Relaxed structures: V2Pt9Ga

The amount of Ni in V2Pt9Ga was varied, by putting it in place of one Pt atom (site 1 of 4) in cells of 24 and 12 atoms. In each cell the atoms and the lattice relaxed.

Ni substituting for Pt (site 1 of 4) in V2Pt9Ga (P4/mmm), 5.56% Ni, spin-polarized, relaxed in PBEsol (VASP):
{"group": "I4/mmm", "cell": {"a": 5.464, "c": 23.087}, "sites": [["Ga", "4c", 0, 0.5, 0], ["Ni", "2a", 0, 0, 0], ["Pt", "2b", 0, 0, 0.5], ["Pt", "4e", 0, 0, 0.1666], ["Pt", "4e", 0, 0, 0.3333], ["Pt", "8f", 0.25, 0.25, 0.25], ["Pt", "16m", 0.2481, 0.2481, 0.0835], ["V", "8g", 0, 0.5, 0.1647]]}

Ni substituting for Pt (site 1 of 4) in V2Pt9Ga (P4/mmm), 11.1% Ni, spin-polarized, relaxed in PBEsol (VASP):
{"group": "P4/mmm", "cell": {"a": 3.857, "c": 11.41}, "sites": [["Ga", "1a", 0, 0, 0], ["Ni", "1c", 0.5, 0.5, 0], ["Pt", "2e", 0, 0.5, 0.5], ["Pt", "2h", 0.5, 0.5, 0.331], ["Pt", "4i", 0, 0.5, 0.1615], ["V", "2g", 0, 0, 0.3272]]}
